HfZrAl3 (Cc)

HfZrAl3 was derived from Zr2Al3 (Fdd2) by making a 2 + 2 superlattice of Zr and Hf (100) planes.

How was it computed?
We optimised the atoms and lattice with plane-wave r2SCAN in VASP, keeping the symmetry. We then ran the hybrid HSE06 (VASP) on the result. For comparison we relaxed it with PBEsol (VASP).

Computing times, on virtual CPUs of a shared AMD EPYC server
Method | k-points | One run
r2SCAN (VASP) | 7×7×7 | not given
r2SCAN (GPAW) | 7×7×7 | 6.1 min on 8 CPUs
PBEsol (VASP) | 7×7×7 | not given
LAK (VASP) | 7×7×7 | not given
HSE06 (VASP) | 6×6×6 | not given
One run is the wall time to compute the 10-atom cell from scratch, at fixed geometry with those k-points, plus any analysis of its bands, orbitals and charges, which differs between methods. HSE06 (VASP) takes its exact exchange from every second k-point along each axis.

HSE06 tends to make a metal's bands too wide and its moments too large, so a GGA is often nearer to measurement. The density of states is a broadened average over interpolated bands, and can be 20% or more from the value at the Fermi level itself.

What does the calculation predict?
Property | r2SCAN | HSE06 | PBEsol
Formation energy (eV/atom) | −0.529 | n/a | −0.477
Volume per atom (Å³) | 18.24 | n/a | 18.03
Density of states within 0.4 eV of E_F (states/eV per atom) | 0.50 | 0.39 | 0.55

It has no band gap in r2SCAN, and the states at the Fermi level are mainly Zr d and Hf d. It has none in HSE06 either.

What is known of its stability?
At 0 K, the machine-learned potential MACE-MPA-0 finds no imaginary vibration in a supercell of 80 atoms.

Where are the atoms?
The crystal is monoclinic (Cc). Its primitive cell in JSON:
{"lattice_angstrom": [[-2.765, 0.0051, 4.7658], [2.765, -0.0051, 4.7658], [-2.7777, 6.9259, 0.0]], "species": ["Al", "Al", "Al", "Al", "Al", "Al", "Hf", "Hf", "Zr", "Zr"], "fractional": [[0.8629, 0.1382, 0.9992], [0.1118, 0.3871, 0.4992], [0.6752, 0.4623, 0.7701], [0.3079, 0.5553, 0.2307], [0.7877, 0.5748, 0.2701], [0.6947, 0.9421, 0.7307], [0.2641, 0.8706, 0.6057], [0.3794, 0.9859, 0.1057], [0.7343, 0.1298, 0.3943], [0.1202, 0.5157, 0.8943]]}